Relaxed structures from a DFT study of Br on N's site in BN (P63/mmc)

They can include metastable forms and reference structures, such as a clean host or a free molecule. Learned potentials proposed many of the starting structures, and made any amorphous part.

A periodic cell (B48BrN47, charge -1, atomic moments summing to 0.5 μB), relaxed in r2SCAN+rVV10:
96
Lattice="3.7508 -6.4965 6.5286 -7.5016 0 6.5286 -5.001 -8.662 0" pbc="T T T"
N -3.741 -7.942 1.447
B -3.746 -9.387 1.486
B -4.999 -7.22 1.491
B -2.49 -7.222 1.541
N -5.003 -5.774 1.532
N -2.493 -5.777 1.538
B -2.501 -2.892 1.543
N -2.508 -1.447 1.509
N 0.002 -1.449 1.473
B -1.253 -0.725 1.47
B -3.749 -5.057 1.552
B -1.239 -5.061 1.621
N -3.755 -3.611 1.576
N -1.247 -3.615 1.563
B 0.005 -2.893 1.571
B -5.999 -7.996 4.32
B -3.949 -8.026 4.333
N -3.757 -9.471 4.478
N -6.203 -9.441 4.45
N -7.348 -7.216 4.472
N -2.62 -7.248 4.505
B -4.989 -10.199 4.552
B -7.457 -10.107 4.635
B -2.508 -10.142 4.705
N -8.697 -9.367 4.718
B -1.341 -7.951 4.719
B -8.629 -7.919 4.664
B -7.438 -5.771 4.695
B -2.542 -5.801 4.694
N -2.473 -2.885 4.721
N -4.994 -11.616 4.768
N -1.27 -9.4 4.768
N -1.263 -5.095 4.786
B -1.252 -3.654 4.769
B -3.722 -3.583 4.821
B -3.744 -12.313 4.877
N -2.494 -11.582 4.861
N -0.054 -7.245 4.897
B -0.015 -5.803 4.891
N -6.258 -4.989 4.89
N -3.722 -5.01 4.87
B -6.243 -3.564 4.905
N -4.975 -2.85 4.89
B -4.959 -1.412 4.863
N 1.251 -5.086 4.974
B -4.99 -5.526 5.307
Br -5.002 -7.184 6.255
N -2.506 -14.438 7.979
B -3.756 -13.711 8.047
N -3.757 -12.264 8.091
B -2.502 -11.547 8.14
N -9.995 -10.108 8.081
B -0.01 -7.22 8.114
N -0.01 -5.775 8.09
N -6.253 -12.271 8.191
B -7.503 -11.549 8.233
B -5.002 -11.541 8.202
B -8.747 -9.384 8.173
B -1.253 -9.385 8.207
N -8.738 -7.941 8.181
N -1.259 -7.941 8.248
B -1.26 -5.057 8.199
N -6.249 -3.611 8.23
B -4.999 -2.888 8.198
N -7.497 -10.103 8.263
N -2.505 -10.104 8.262
N -7.491 -5.779 8.322
N -3.752 -3.609 8.286
N -5.001 -10.098 8.367
B -6.256 -9.379 8.45
B -7.498 -7.225 8.406
N -2.508 -5.777 8.37
B -6.24 -5.05 8.42
B -3.745 -9.379 8.457
B -2.502 -7.223 8.451
B -3.762 -5.05 8.454
N -6.271 -7.951 8.68
N -3.733 -7.95 8.696
B -5.003 -7.211 8.724
N -5.003 -5.75 8.718
N -6.171 -13.709 11.345
N -4.967 -11.55 11.334
B -8.734 -12.285 11.445
B -6.213 -12.266 11.366
N -7.485 -11.556 11.415
B -7.508 -10.11 11.41
B -4.987 -10.108 11.446
B -7.441 -14.425 11.453
N -8.717 -13.725 11.505
N -6.254 -9.394 11.486
N -3.747 -9.359 11.467
B -6.28 -7.95 11.497
B -3.741 -7.924 11.507
N -2.471 -7.202 11.476
B -4.985 -5.784 11.527
N -5.009 -7.223 11.551

A periodic cell (B48BrN47, charge +2), relaxed in HSE06:
96
Lattice="3.7508 -6.4965 6.5286 -7.5016 0 6.5286 -5.001 -8.662 0" pbc="T T T"
B -3.749 -9.386 1.603
N -6.252 -7.94 1.592
N -3.75 -7.94 1.613
B -5.001 -7.218 1.587
B -2.498 -7.218 1.623
N -5.002 -5.774 1.602
N -2.499 -5.775 1.613
B -3.75 -5.052 1.589
B -1.249 -5.053 1.634
N -3.751 -3.609 1.59
N -1.248 -3.611 1.599
B -2.499 -2.888 1.578
B 0.002 -2.89 1.614
N -2.501 -1.444 1.578
N 0.001 -1.445 1.596
B -1.25 -0.723 1.575
B -7.542 -10.13 4.7
N -8.766 -9.382 4.742
N -6.268 -9.425 4.707
N -7.56 -7.204 4.727
N -3.721 -5.013 4.743
B -3.746 -3.558 4.721
N -2.494 -2.887 4.726
N -4.995 -11.555 4.812
B -2.449 -10.154 4.797
B -4.995 -10.142 4.763
N -3.721 -9.434 4.76
N -1.231 -9.391 4.836
B -6.497 -8.072 4.824
B -1.178 -7.955 4.82
B -8.818 -7.946 4.75
N -2.438 -7.214 4.782
B -2.463 -5.757 4.794
B -7.544 -5.747 4.785
N -1.238 -5.051 4.834
N -6.288 -5.005 4.754
B -1.244 -3.61 4.792
B -6.275 -3.546 4.781
N -5.006 -2.871 4.765
B -5.018 -1.431 4.808
B -3.738 -12.282 4.871
N -2.486 -11.569 4.86
B -3.504 -8.08 4.87
N 0.029 -7.216 4.896
B 0.02 -5.775 4.894
B -5.006 -5.495 4.857
N 1.256 -5.051 4.927
Br -5.024 -7.221 5.863
B -3.753 -13.714 8.113
N -3.752 -12.269 8.137
B -2.502 -11.548 8.138
B -0.001 -7.218 8.125
N -0.002 -5.774 8.125
N -6.252 -12.271 8.157
B -7.501 -11.55 8.186
B -5.003 -11.549 8.168
N -10.001 -10.107 8.16
N -7.5 -10.105 8.211
N -5.001 -10.103 8.245
N -2.502 -10.104 8.187
B -8.751 -9.385 8.191
B -1.25 -9.383 8.156
N -8.749 -7.94 8.209
N -1.253 -7.94 8.174
N -7.498 -5.776 8.25
N -2.503 -5.776 8.24
B -1.25 -5.052 8.164
N -6.249 -3.612 8.202
N -3.75 -3.611 8.211
B -4.999 -2.888 8.191
B -6.254 -9.388 8.306
B -3.749 -9.387 8.292
B -7.505 -7.219 8.306
B -2.495 -7.218 8.288
B -6.252 -5.049 8.306
B -3.747 -5.048 8.306
N -6.253 -7.942 8.42
N -3.749 -7.941 8.405
N -5 -5.774 8.419
B -5 -7.219 8.512
B -7.516 -14.438 11.431
N -6.274 -13.71 11.37
B -8.74 -12.286 11.437
B -6.266 -12.27 11.4
N -7.5 -11.55 11.434
N -5.014 -11.54 11.382
B -7.484 -10.113 11.425
B -5.005 -10.092 11.423
N -3.762 -9.363 11.402
N -2.504 -7.213 11.423
N -8.752 -13.718 11.474
N -6.246 -9.382 11.457
B -6.229 -7.941 11.468
B -3.754 -7.923 11.452
N -4.995 -7.211 11.491
B -4.997 -5.773 11.483

A periodic cell (B48BrN47, charge +1, net moment 1 μB), relaxed in HSE06:
96
Lattice="3.7508 -6.4965 6.5286 -7.5016 0 6.5286 -5.001 -8.662 0" pbc="T T T"
N -6.254 -7.941 1.526
B -5.002 -7.217 1.541
N -5.002 -5.772 1.535
N -2.503 -1.445 1.549
B -1.251 -0.723 1.536
B -3.749 -9.385 1.576
N -3.75 -7.941 1.562
B -2.499 -7.219 1.601
N -2.496 -5.776 1.58
B -3.749 -5.053 1.55
B -1.246 -5.055 1.63
N -3.753 -3.609 1.563
N -1.247 -3.612 1.585
B -2.5 -2.889 1.557
B 0.003 -2.89 1.604
N 0.002 -1.446 1.56
N -6.251 -9.388 4.596
B -6.361 -7.971 4.573
N -7.537 -7.198 4.635
B -5.028 -5.656 4.616
N -3.744 -5.048 4.629
B -7.515 -10.11 4.684
B -5.004 -10.119 4.706
N -3.73 -9.417 4.734
B -7.535 -5.753 4.709
B -2.487 -5.763 4.737
N -6.285 -5.026 4.664
B -3.752 -3.591 4.702
N -2.5 -2.885 4.729
N -5.001 -11.546 4.798
B -2.465 -10.137 4.793
N -8.753 -9.378 4.763
B -8.782 -7.937 4.752
B -1.205 -7.95 4.822
N -2.462 -7.215 4.758
N -1.251 -5.048 4.823
B -6.266 -3.579 4.784
B -1.25 -3.606 4.778
N -5.003 -2.883 4.783
B -5.001 -1.439 4.841
B -3.75 -12.274 4.876
N -2.494 -11.562 4.866
N -1.236 -9.388 4.85
B -3.58 -8.04 4.886
N 0.014 -7.212 4.917
B 0.004 -5.769 4.905
N 1.249 -5.049 4.948
Br -5.011 -7.21 6.022
B -3.754 -13.713 8.077
N -3.755 -12.268 8.103
B -2.503 -11.547 8.108
B -0.003 -7.218 8.119
N -0.005 -5.774 8.111
N -6.253 -12.27 8.177
B -7.501 -11.55 8.218
B -5.003 -11.547 8.178
N -9.999 -10.107 8.153
N -7.499 -10.105 8.245
N -2.503 -10.103 8.186
B -8.75 -9.385 8.207
B -1.251 -9.383 8.158
N -8.749 -7.941 8.217
N -1.254 -7.94 8.196
B -1.253 -5.053 8.185
N -6.249 -3.612 8.22
B -4.999 -2.888 8.21
N -5.001 -10.102 8.291
B -3.747 -9.387 8.348
N -7.497 -5.778 8.284
N -2.503 -5.776 8.3
N -3.751 -3.612 8.25
B -6.254 -9.386 8.368
B -7.505 -7.22 8.355
B -2.494 -7.22 8.357
B -6.251 -5.049 8.36
B -3.749 -5.049 8.375
N -6.257 -7.943 8.515
N -3.74 -7.946 8.515
N -5.001 -5.767 8.52
B -4.998 -7.219 8.591
N -6.26 -13.712 11.399
B -6.257 -12.27 11.417
N -5.012 -11.54 11.382
B -7.489 -10.111 11.447
B -5.003 -10.098 11.447
N -3.755 -9.373 11.441
B -7.506 -14.438 11.467
N -8.75 -13.715 11.497
B -8.744 -12.278 11.455
N -7.5 -11.55 11.453
N -6.248 -9.381 11.487
B -6.241 -7.939 11.493
B -3.747 -7.931 11.487
N -4.997 -7.214 11.52
N -2.494 -7.217 11.465
B -5 -5.771 11.507

A periodic cell (B48BrN47), relaxed in HSE06:
96
Lattice="3.7508 -6.4965 6.5286 -7.5016 0 6.5286 -5.001 -8.662 0" pbc="T T T"
B -3.748 -9.383 1.548
N -6.258 -7.939 1.488
N -3.748 -7.939 1.516
B -5.003 -7.216 1.511
N -5.004 -5.768 1.494
B -3.75 -5.051 1.524
N -3.753 -3.606 1.545
B -2.5 -2.887 1.542
N -2.506 -1.443 1.531
N 0.002 -1.447 1.528
B -1.252 -0.722 1.51
B -2.496 -7.219 1.582
N -2.495 -5.775 1.553
B -1.244 -5.057 1.63
N -1.247 -3.614 1.574
B 0.003 -2.891 1.594
B -6.22 -7.87 4.45
B -5.043 -5.827 4.44
N -6.228 -9.346 4.5
N -3.772 -5.087 4.533
B -7.486 -10.086 4.639
B -5.005 -10.103 4.623
N -3.754 -9.385 4.635
N -7.499 -7.196 4.581
N -6.264 -5.062 4.603
N -8.738 -9.378 4.747
B -3.727 -7.952 4.748
B -8.739 -7.933 4.739
N -2.5 -7.207 4.678
B -7.521 -5.761 4.672
B -2.505 -5.767 4.664
B -3.757 -3.626 4.66
B -1.256 -3.603 4.746
N -2.503 -2.882 4.686
N -5.006 -11.542 4.765
B -2.499 -10.103 4.769
B -1.252 -7.937 4.814
N -1.259 -5.046 4.801
B -6.246 -3.62 4.779
N -4.995 -2.895 4.77
B -4.986 -1.447 4.841
B -3.756 -12.263 4.869
N -2.503 -11.543 4.863
N -1.252 -9.38 4.854
N -0.009 -7.213 4.937
B -0.008 -5.768 4.912
N 1.243 -5.044 4.964
Br -4.949 -7.299 6.24
B -3.758 -13.709 8.061
N -3.758 -12.262 8.092
B -2.505 -11.542 8.097
N -9.999 -10.108 8.137
B -0.007 -7.217 8.122
N -0.009 -5.772 8.111
N -6.255 -12.269 8.202
B -7.502 -11.548 8.247
B -5.005 -11.541 8.202
N -2.506 -10.099 8.206
B -8.751 -9.384 8.215
B -1.253 -9.382 8.17
N -8.746 -7.94 8.222
N -1.255 -7.939 8.229
B -1.258 -5.054 8.211
N -6.249 -3.614 8.233
B -5 -2.889 8.22
N -7.501 -10.103 8.281
N -7.496 -5.778 8.321
N -3.752 -3.611 8.282
N -5.001 -10.099 8.358
B -6.256 -9.384 8.442
B -3.743 -9.383 8.429
B -7.503 -7.222 8.409
B -2.495 -7.223 8.44
N -2.506 -5.777 8.364
B -6.248 -5.05 8.41
B -3.753 -5.049 8.441
N -6.267 -7.947 8.634
N -5.002 -5.761 8.625
N -3.726 -7.952 8.669
B -4.997 -7.221 8.682
N -6.238 -13.712 11.405
B -6.252 -12.268 11.425
N -5.006 -11.543 11.388
B -7.489 -14.437 11.483
N -8.745 -13.714 11.513
B -8.754 -12.27 11.464
N -7.504 -11.547 11.461
B -7.502 -10.103 11.462
B -5.001 -10.103 11.468
N -6.252 -9.379 11.514
N -3.741 -9.395 11.469
B -6.253 -7.934 11.517
B -3.739 -7.946 11.509
N -4.994 -7.217 11.548
N -2.484 -7.222 11.487
B -5.002 -5.77 11.526

A periodic cell (B48BrN47, charge -1, net moment 1 μB), relaxed in HSE06:
96
Lattice="3.7508 -6.4965 6.5286 -7.5016 0 6.5286 -5.001 -8.662 0" pbc="T T T"
B -3.749 -9.383 1.535
N -6.257 -7.939 1.495
N -3.746 -7.94 1.489
B -5.002 -7.216 1.524
N -5.004 -5.768 1.501
N -2.494 -5.776 1.55
B -3.751 -5.053 1.538
N -2.507 -1.444 1.543
N 0.002 -1.447 1.526
B -1.252 -0.72 1.524
B -2.495 -7.221 1.565
B -1.242 -5.059 1.628
N -3.755 -3.607 1.556
N -1.248 -3.614 1.579
B -2.502 -2.888 1.556
B 0.004 -2.89 1.596
B -6.187 -7.703 4.411
B -5.17 -5.938 4.423
N -6.203 -9.288 4.453
B -3.652 -7.99 4.511
N -3.808 -5.133 4.479
B -7.455 -10.055 4.61
B -4.988 -10.073 4.579
N -3.696 -9.429 4.594
N -7.538 -7.166 4.634
N -2.431 -7.231 4.625
B -2.52 -5.792 4.612
B -3.766 -3.665 4.626
N -2.504 -2.879 4.641
N -5.008 -11.529 4.742
N -8.731 -9.372 4.746
B -7.556 -5.738 4.743
N -6.309 -5.037 4.659
B -1.259 -3.598 4.717
B -2.476 -10.127 4.799
B -8.743 -7.924 4.777
B -1.217 -7.939 4.838
N -1.268 -5.046 4.773
B -6.256 -3.616 4.813
N -4.995 -2.902 4.765
B -4.972 -1.454 4.839
B -3.762 -12.257 4.87
N -2.493 -11.564 4.892
N -1.231 -9.388 4.891
B -0.016 -5.762 4.909
N 0.017 -7.206 4.964
N 1.238 -5.04 4.966
Br -4.915 -7.288 6.206
B -3.755 -13.712 8.083
N -3.757 -12.265 8.114
B -2.503 -11.544 8.117
N -9.998 -10.108 8.119
B -0.008 -7.218 8.137
N -0.009 -5.773 8.13
N -6.253 -12.27 8.22
B -5.002 -11.542 8.22
N -2.506 -10.1 8.221
B -8.749 -9.385 8.198
B -1.254 -9.382 8.181
N -8.744 -7.942 8.198
N -1.258 -7.938 8.238
B -1.259 -5.055 8.227
N -6.249 -3.613 8.228
B -5 -2.888 8.211
B -7.502 -11.549 8.252
N -7.499 -10.105 8.279
N -7.495 -5.779 8.312
N -3.752 -3.611 8.285
N -5.001 -10.1 8.37
B -6.256 -9.38 8.441
B -3.745 -9.38 8.431
B -7.5 -7.226 8.392
B -2.502 -7.224 8.438
N -2.506 -5.777 8.373
B -6.246 -5.051 8.402
B -3.757 -5.05 8.444
N -6.271 -7.95 8.636
B -5.002 -7.218 8.635
N -5.004 -5.754 8.636
N -3.732 -7.952 8.665
N -6.25 -13.711 11.445
B -7.491 -14.442 11.502
N -8.746 -13.721 11.53
B -8.751 -12.28 11.494
B -6.263 -12.267 11.478
N -7.508 -11.548 11.505
N -5.035 -11.524 11.459
B -7.495 -10.103 11.504
B -5.006 -10.089 11.516
N -3.747 -9.379 11.501
B -6.241 -7.926 11.546
B -3.734 -7.937 11.526
N -2.475 -7.224 11.493
B -5.006 -5.765 11.537
N -6.25 -9.37 11.554
N -4.988 -7.21 11.566

A periodic cell (B48BrN47, charge -2), relaxed in HSE06:
96
Lattice="3.7508 -6.4965 6.5286 -7.5016 0 6.5286 -5.001 -8.662 0" pbc="T T T"
N -3.755 -7.956 1.184
B -5.008 -7.212 1.179
N -2.504 -5.776 1.217
B -3.767 -5.053 1.167
B -1.261 -5.065 1.455
N -1.257 -3.619 1.519
B -2.504 -2.9 1.506
N -0.002 -1.447 1.51
B -1.247 -0.723 1.496
B 0.002 -2.897 1.564
N -2.495 -1.454 1.583
Br -4.21 -6.168 3.553
B -3.735 -12.238 4.817
N -2.504 -11.497 4.793
B -8.843 -8.019 4.846
N 1.276 -5.04 4.797
N -4.969 -11.486 4.884
B -7.502 -10.126 4.909
N -8.79 -9.464 4.894
N -6.274 -9.354 4.88
B -6.357 -7.901 4.913
N -7.639 -7.292 4.915
B 0.036 -5.761 4.928
B -4.988 -10.016 4.961
B -2.517 -10.032 4.963
N -1.239 -9.354 4.969
N 0.04 -7.211 4.97
B -7.543 -5.852 5.024
B -1.201 -3.578 4.991
N -2.466 -2.895 5.021
B -5.01 -1.572 4.971
N -3.753 -9.255 5.126
N -1.183 -5.024 5.066
B -1.216 -7.908 5.163
B -5.193 -6.736 5.174
B -6.19 -3.837 5.176
N -4.964 -3.017 5.215
N -6.255 -5.297 5.289
B -3.72 -7.765 5.478
B -3.65 -3.645 5.458
N -2.381 -7.176 5.557
B -2.372 -5.697 5.584
N -3.432 -4.896 6.132
N -1.28 -12.258 7.497
B -3.72 -5.042 7.694
B -2.503 -11.553 7.833
B -10.009 -7.225 7.817
N -2.498 -14.438 7.909
N -0.004 -10.116 7.92
B -3.748 -13.722 8.035
N -3.751 -12.277 7.998
N -2.498 -10.12 8.039
B -11.256 -9.378 7.965
N -8.77 -7.936 8.04
B -5.006 -11.557 8.136
N -10.016 -10.091 8.138
B -8.764 -9.378 8.139
B -1.247 -9.395 8.079
B -7.513 -7.219 8.12
N -7.521 -5.781 8.127
N -5.01 -5.782 8.077
B -6.243 -5.07 8.107
N -6.258 -3.612 8.142
N -6.253 -12.276 8.202
B -7.521 -11.55 8.226
N -7.51 -10.095 8.229
N -5.005 -10.111 8.175
B -6.258 -9.379 8.208
B -3.749 -9.389 8.161
N -3.749 -7.953 8.226
N -6.263 -7.939 8.194
B -5.003 -7.201 8.151
B -2.491 -7.219 8.25
B 0.005 -7.231 8.201
N -2.481 -5.796 8.239
N 0.015 -5.785 8.204
B -1.256 -5.071 8.232
N -3.76 -3.584 8.2
B -4.997 -2.887 8.176
N -1.236 -7.965 8.267
B -7.538 -14.502 11.291
N -6.313 -13.765 11.302
N -8.765 -13.736 11.264
B -8.769 -12.269 11.277
B -6.279 -12.31 11.308
N -7.514 -11.555 11.279
B -4.993 -5.803 11.294
N -5.028 -11.599 11.394
B -4.989 -10.164 11.42
B -7.504 -10.107 11.371
N -6.237 -9.408 11.388
B -6.231 -7.961 11.402
B -3.73 -8.047 11.406
N -4.973 -7.268 11.352
N -2.501 -7.307 11.38
N -3.704 -9.51 11.498

A periodic cell (B48BrN47, charge +2), relaxed in DD-RSH-CAM:
96
Lattice="3.7508 -6.4965 6.5286 -7.5016 0 6.5286 -5.001 -8.662 0" pbc="T T T"
B -3.749 -9.386 1.613
N -6.252 -7.94 1.603
N -3.75 -7.94 1.622
B -5.001 -7.219 1.593
B -2.498 -7.218 1.631
N -5.002 -5.775 1.613
N -2.499 -5.775 1.622
B -3.75 -5.052 1.6
B -1.249 -5.052 1.64
N -3.752 -3.609 1.603
N -1.249 -3.611 1.61
B -2.5 -2.888 1.591
B 0.001 -2.889 1.623
N -2.502 -1.444 1.59
N 0.001 -1.445 1.606
B -1.25 -0.724 1.587
B -7.542 -10.131 4.714
N -6.27 -9.426 4.719
N -7.563 -7.21 4.74
N -3.722 -5.01 4.746
B -3.748 -3.556 4.73
N -2.499 -2.885 4.74
N -4.997 -11.555 4.814
B -2.442 -10.16 4.798
B -4.994 -10.142 4.768
N -8.768 -9.383 4.756
N -3.714 -9.44 4.764
N -1.224 -9.396 4.835
B -6.501 -8.075 4.831
B -1.174 -7.959 4.815
B -8.822 -7.946 4.759
N -2.432 -7.217 4.78
B -7.539 -5.75 4.789
B -2.465 -5.759 4.79
N -6.288 -4.997 4.759
N -1.243 -5.048 4.829
B -1.247 -3.608 4.793
B -6.278 -3.54 4.781
N -5.007 -2.867 4.772
B -5.022 -1.427 4.808
B -3.739 -12.282 4.863
N -2.485 -11.573 4.857
B -3.49 -8.089 4.865
N 0.029 -7.215 4.883
B 0.016 -5.774 4.88
B -5.007 -5.486 4.855
N 1.251 -5.05 4.911
Br -5.005 -7.218 5.817
B -3.753 -13.715 8.126
N -3.752 -12.27 8.148
B -2.502 -11.548 8.149
B -0.001 -7.218 8.137
N -0.002 -5.775 8.137
N -6.252 -12.271 8.169
B -5.002 -11.55 8.178
B -7.501 -11.55 8.196
N -10.001 -10.107 8.169
N -7.5 -10.105 8.215
N -5.001 -10.104 8.242
N -2.503 -10.104 8.192
B -8.751 -9.386 8.2
B -1.25 -9.383 8.166
N -8.749 -7.94 8.21
N -1.253 -7.94 8.18
N -7.499 -5.776 8.243
N -2.503 -5.776 8.237
B -1.25 -5.052 8.174
N -6.25 -3.611 8.204
N -3.75 -3.611 8.215
B -5 -2.888 8.199
B -6.253 -9.388 8.301
B -3.749 -9.387 8.287
B -7.505 -7.218 8.299
B -2.496 -7.218 8.283
B -6.253 -5.048 8.298
B -3.748 -5.048 8.3
N -6.252 -7.941 8.398
N -3.749 -7.941 8.386
N -5.001 -5.773 8.397
B -5 -7.218 8.485
B -7.52 -14.436 11.421
N -6.277 -13.711 11.37
B -8.738 -12.286 11.427
B -6.261 -12.27 11.396
N -7.496 -11.554 11.426
N -5.007 -11.542 11.379
B -7.479 -10.117 11.416
B -5.005 -10.093 11.412
N -6.243 -9.381 11.443
N -3.764 -9.359 11.392
B -6.23 -7.94 11.45
B -3.758 -7.92 11.435
N -2.509 -7.21 11.412
N -8.755 -13.718 11.458
N -4.998 -7.207 11.469
B -5.001 -5.77 11.463

A periodic cell (B48BrN47), relaxed in DD-RSH-CAM:
96
Lattice="3.7508 -6.4965 6.5286 -7.5016 0 6.5286 -5.001 -8.662 0" pbc="T T T"
N -6.258 -7.939 1.503
N -3.749 -7.939 1.54
B -5.003 -7.215 1.532
N -5.005 -5.767 1.51
B -3.75 -5.051 1.541
N -2.506 -1.444 1.546
N 0.001 -1.446 1.546
B -1.253 -0.721 1.526
B -3.749 -9.383 1.568
B -2.497 -7.219 1.598
N -2.496 -5.775 1.571
B -1.244 -5.057 1.638
N -3.754 -3.606 1.562
N -1.248 -3.613 1.587
B -2.501 -2.888 1.559
B 0.003 -2.89 1.607
B -6.239 -7.864 4.424
B -5.058 -5.812 4.414
N -6.229 -9.345 4.501
N -3.772 -5.088 4.527
B -7.487 -10.084 4.644
B -5.004 -10.1 4.63
N -7.511 -7.193 4.589
N -6.273 -5.052 4.604
N -8.742 -9.378 4.749
N -3.741 -9.395 4.653
B -8.746 -7.932 4.743
N -2.486 -7.215 4.688
B -7.526 -5.758 4.675
B -2.506 -5.77 4.662
B -3.76 -3.626 4.66
B -1.256 -3.602 4.741
N -2.504 -2.881 4.694
N -5.007 -11.539 4.759
B -2.488 -10.114 4.768
N -1.245 -9.383 4.843
B -3.684 -7.978 4.791
B -1.236 -7.94 4.803
N -1.261 -5.046 4.786
B -6.252 -3.613 4.775
N -4.998 -2.893 4.767
B -4.99 -1.445 4.832
B -3.757 -12.264 4.854
N -2.501 -11.55 4.853
N -0.001 -7.21 4.911
B -0.009 -5.766 4.887
N 1.243 -5.044 4.938
Br -4.939 -7.308 6.216
B -3.757 -13.711 8.078
N -3.757 -12.264 8.111
B -2.505 -11.542 8.113
B -0.007 -7.218 8.137
N -0.008 -5.773 8.126
N -6.253 -12.27 8.212
B -5.003 -11.542 8.215
N -9.999 -10.107 8.155
N -2.506 -10.099 8.219
B -8.75 -9.383 8.226
B -1.253 -9.381 8.184
N -8.746 -7.94 8.231
N -1.256 -7.938 8.239
B -1.257 -5.054 8.221
N -6.249 -3.614 8.235
B -5 -2.888 8.228
B -7.502 -11.548 8.254
N -7.499 -10.103 8.284
N -7.496 -5.778 8.313
N -3.751 -3.612 8.284
N -5.001 -10.098 8.356
B -6.255 -9.381 8.437
B -3.743 -9.381 8.432
B -7.501 -7.222 8.403
B -2.498 -7.224 8.441
N -2.507 -5.778 8.361
B -6.247 -5.051 8.401
B -3.755 -5.05 8.434
N -6.267 -7.946 8.624
N -5.003 -5.76 8.614
N -3.727 -7.953 8.671
B -4.996 -7.221 8.666
N -6.245 -13.713 11.402
B -8.751 -12.271 11.449
B -6.253 -12.269 11.418
N -5.01 -11.541 11.384
B -7.497 -10.105 11.445
B -7.495 -14.437 11.467
N -8.748 -13.713 11.493
N -7.502 -11.548 11.451
B -5.001 -10.102 11.452
N -6.25 -9.379 11.492
N -3.745 -9.388 11.453
B -6.25 -7.935 11.491
B -3.742 -7.941 11.488
N -4.997 -7.215 11.526
N -2.487 -7.22 11.47
B -5.002 -5.769 11.502

A periodic cell (B48BrN47, charge -1, net moment 1 μB), relaxed in DD-RSH-CAM:
96
Lattice="3.7508 -6.4965 6.5286 -7.5016 0 6.5286 -5.001 -8.662 0" pbc="T T T"
B -3.747 -9.383 1.549
N -6.257 -7.939 1.508
N -3.747 -7.941 1.504
B -5.001 -7.215 1.538
N -5.004 -5.768 1.515
N 0.002 -1.446 1.537
B -1.252 -0.72 1.536
B -2.497 -7.221 1.578
N -2.495 -5.776 1.562
B -3.75 -5.053 1.551
B -1.243 -5.058 1.636
N -3.754 -3.607 1.567
N -1.247 -3.612 1.588
B -2.501 -2.888 1.566
B 0.004 -2.889 1.605
N -2.506 -1.444 1.552
B -6.203 -7.712 4.432
B -5.167 -5.919 4.444
N -6.208 -9.292 4.459
B -3.634 -8.001 4.51
N -3.802 -5.126 4.48
B -7.459 -10.058 4.612
B -4.989 -10.073 4.583
N -3.693 -9.437 4.604
N -7.546 -7.165 4.642
N -2.421 -7.232 4.63
B -2.518 -5.793 4.61
B -3.766 -3.659 4.625
N -5.008 -11.529 4.742
N -8.733 -9.372 4.744
B -7.557 -5.737 4.741
N -6.312 -5.031 4.662
B -1.256 -3.6 4.716
N -2.502 -2.88 4.651
B -2.472 -10.131 4.799
B -8.749 -7.924 4.774
B -1.21 -7.943 4.831
N -1.267 -5.047 4.767
B -6.257 -3.61 4.803
N -4.996 -2.898 4.76
B -4.975 -1.451 4.83
B -3.763 -12.259 4.863
N -2.494 -11.567 4.889
N -1.228 -9.392 4.885
N 0.02 -7.205 4.947
B -0.013 -5.761 4.894
N 1.241 -5.041 4.951
Br -4.92 -7.284 6.204
B -3.755 -13.712 8.096
N -3.756 -12.265 8.128
B -2.503 -11.544 8.129
N -9.997 -10.109 8.134
B -0.006 -7.218 8.145
N -0.008 -5.774 8.14
N -6.253 -12.271 8.229
B -5.002 -11.543 8.229
N -2.505 -10.1 8.226
B -8.749 -9.384 8.21
B -1.253 -9.382 8.188
N -8.746 -7.941 8.207
N -1.257 -7.938 8.241
B -1.257 -5.055 8.234
N -6.249 -3.613 8.233
B -5 -2.888 8.222
B -7.502 -11.549 8.261
N -7.5 -10.105 8.285
N -7.495 -5.779 8.31
N -3.751 -3.611 8.29
N -5.002 -10.101 8.365
B -6.256 -9.38 8.436
B -3.745 -9.381 8.424
B -7.501 -7.225 8.39
B -2.501 -7.224 8.432
N -2.506 -5.777 8.368
B -6.246 -5.052 8.399
B -3.758 -5.051 8.439
N -3.73 -7.952 8.648
N -6.272 -7.95 8.622
B -5.002 -7.22 8.613
N -5.004 -5.755 8.622
N -6.254 -13.71 11.438
N -5.036 -11.524 11.448
B -7.494 -14.441 11.49
N -8.747 -13.719 11.517
B -8.752 -12.28 11.486
B -6.264 -12.266 11.469
N -7.508 -11.549 11.496
B -7.493 -10.105 11.492
B -5.005 -10.089 11.499
N -6.249 -9.371 11.536
N -3.749 -9.377 11.484
B -6.241 -7.928 11.524
B -3.737 -7.936 11.505
N -4.99 -7.21 11.547
N -2.479 -7.223 11.477
B -5.004 -5.767 11.518
